Relaxed structures: LiCdH2

Hydrostatic pressure was applied to LiCdH2. The atoms and the lattice relaxed at each pressure.

LiCdH2 (P4/mmm), unstable to distortion according to a learned potential, relaxed in r2SCAN (VASP):
{"group": "P4/mmm", "cell": {"a": 3.948, "c": 3.036}, "sites": [["Cd", "1d", 0.5, 0.5, 0.5], ["H", "2e", 0, 0.5, 0.5], ["Li", "1a", 0, 0, 0]]}

LiCdH2 (P4/mmm), unstable to distortion according to a learned potential, relaxed in PBEsol (Quantum ESPRESSO):
{"group": "P4/mmm", "cell": {"a": 3.923, "c": 2.986}, "sites": [["Cd", "1d", 0.5, 0.5, 0.5], ["H", "2e", 0, 0.5, 0.5], ["Li", "1a", 0, 0, 0]]}

LiCdH2 (P4/mmm), unstable to distortion according to a learned potential, relaxed in LDA (GPAW):
{"group": "P4/mmm", "cell": {"a": 3.863, "c": 2.94}, "sites": [["Cd", "1d", 0.5, 0.5, 0.5], ["H", "2e", 0, 0.5, 0.5], ["Li", "1a", 0, 0, 0]]}

LiCdH2 (P4/mmm), unstable to distortion according to a learned potential, relaxed in r2SCAN+D3(BJ) (VASP):
{"group": "P4/mmm", "cell": {"a": 3.919, "c": 2.992}, "sites": [["Cd", "1d", 0.5, 0.5, 0.5], ["H", "2e", 0, 0.5, 0.5], ["Li", "1a", 0, 0, 0]]}

LiCdH2 (P4/mmm), unstable to distortion according to a learned potential, relaxed in vdW-DF-cx (SIESTA):
{"group": "P4/mmm", "cell": {"a": 3.932, "c": 2.998}, "sites": [["Cd", "1d", 0.5, 0.5, 0.5], ["H", "2e", 0, 0.5, 0.5], ["Li", "1a", 0, 0, 0]]}

LiCdH2 (P4/mmm), at 2.5 GPa, relaxed in r2SCAN (VASP):
{"group": "P4/mmm", "cell": {"a": 3.894, "c": 2.963}, "sites": [["Cd", "1d", 0.5, 0.5, 0.5], ["H", "2e", 0, 0.5, 0.5], ["Li", "1a", 0, 0, 0]]}

LiCdH2 (P4/mmm), at 2.5 GPa, relaxed in PBEsol (Quantum ESPRESSO):
{"group": "P4/mmm", "cell": {"a": 3.871, "c": 2.921}, "sites": [["Cd", "1d", 0.5, 0.5, 0.5], ["H", "2e", 0, 0.5, 0.5], ["Li", "1a", 0, 0, 0]]}

LiCdH2 (P4/mmm), at 2.5 GPa, relaxed in LDA (GPAW):
{"group": "P4/mmm", "cell": {"a": 3.817, "c": 2.882}, "sites": [["Cd", "1d", 0.5, 0.5, 0.5], ["H", "2e", 0, 0.5, 0.5], ["Li", "1a", 0, 0, 0]]}

LiCdH2 (P4/mmm), at 2.5 GPa, relaxed in r2SCAN+D3(BJ) (VASP):
{"group": "P4/mmm", "cell": {"a": 3.867, "c": 2.929}, "sites": [["Cd", "1d", 0.5, 0.5, 0.5], ["H", "2e", 0, 0.5, 0.5], ["Li", "1a", 0, 0, 0]]}

LiCdH2 (P4/mmm), at 2.5 GPa, relaxed in vdW-DF-cx (SIESTA):
{"group": "P4/mmm", "cell": {"a": 3.88, "c": 2.927}, "sites": [["Cd", "1d", 0.5, 0.5, 0.5], ["H", "2e", 0, 0.5, 0.5], ["Li", "1a", 0, 0, 0]]}

LiCdH2 (P4/mmm), at 5 GPa, relaxed in r2SCAN (VASP):
{"group": "P4/mmm", "cell": {"a": 3.849, "c": 2.905}, "sites": [["Cd", "1d", 0.5, 0.5, 0.5], ["H", "2e", 0, 0.5, 0.5], ["Li", "1a", 0, 0, 0]]}

LiCdH2 (P4/mmm), at 5 GPa, relaxed in PBEsol (Quantum ESPRESSO):
{"group": "P4/mmm", "cell": {"a": 3.827, "c": 2.871}, "sites": [["Cd", "1d", 0.5, 0.5, 0.5], ["H", "2e", 0, 0.5, 0.5], ["Li", "1a", 0, 0, 0]]}

LiCdH2 (P4/mmm), at 5 GPa, relaxed in LDA (GPAW):
{"group": "P4/mmm", "cell": {"a": 3.778, "c": 2.836}, "sites": [["Cd", "1d", 0.5, 0.5, 0.5], ["H", "2e", 0, 0.5, 0.5], ["Li", "1a", 0, 0, 0]]}

LiCdH2 (P4/mmm), at 5 GPa, relaxed in r2SCAN+D3(BJ) (VASP):
{"group": "P4/mmm", "cell": {"a": 3.827, "c": 2.882}, "sites": [["Cd", "1d", 0.5, 0.5, 0.5], ["H", "2e", 0, 0.5, 0.5], ["Li", "1a", 0, 0, 0]]}

LiCdH2 (P4/mmm), at 5 GPa, relaxed in vdW-DF-cx (SIESTA):
{"group": "P4/mmm", "cell": {"a": 3.836, "c": 2.874}, "sites": [["Cd", "1d", 0.5, 0.5, 0.5], ["H", "2e", 0, 0.5, 0.5], ["Li", "1a", 0, 0, 0]]}

LiCdH2 (P4/mmm), at 10 GPa, relaxed in r2SCAN (VASP):
{"group": "P4/mmm", "cell": {"a": 3.777, "c": 2.827}, "sites": [["Cd", "1d", 0.5, 0.5, 0.5], ["H", "2e", 0, 0.5, 0.5], ["Li", "1a", 0, 0, 0]]}

LiCdH2 (P4/mmm), at 10 GPa, relaxed in PBEsol (Quantum ESPRESSO):
{"group": "P4/mmm", "cell": {"a": 3.755, "c": 2.796}, "sites": [["Cd", "1d", 0.5, 0.5, 0.5], ["H", "2e", 0, 0.5, 0.5], ["Li", "1a", 0, 0, 0]]}

LiCdH2 (P4/mmm), at 10 GPa, relaxed in LDA (GPAW):
{"group": "P4/mmm", "cell": {"a": 3.713, "c": 2.766}, "sites": [["Cd", "1d", 0.5, 0.5, 0.5], ["H", "2e", 0, 0.5, 0.5], ["Li", "1a", 0, 0, 0]]}

LiCdH2 (P4/mmm), at 10 GPa, relaxed in r2SCAN+D3(BJ) (VASP):
{"group": "P4/mmm", "cell": {"a": 3.753, "c": 2.806}, "sites": [["Cd", "1d", 0.5, 0.5, 0.5], ["H", "2e", 0, 0.5, 0.5], ["Li", "1a", 0, 0, 0]]}

LiCdH2 (P4/mmm), at 10 GPa, relaxed in vdW-DF-cx (SIESTA):
{"group": "P4/mmm", "cell": {"a": 3.767, "c": 2.802}, "sites": [["Cd", "1d", 0.5, 0.5, 0.5], ["H", "2e", 0, 0.5, 0.5], ["Li", "1a", 0, 0, 0]]}
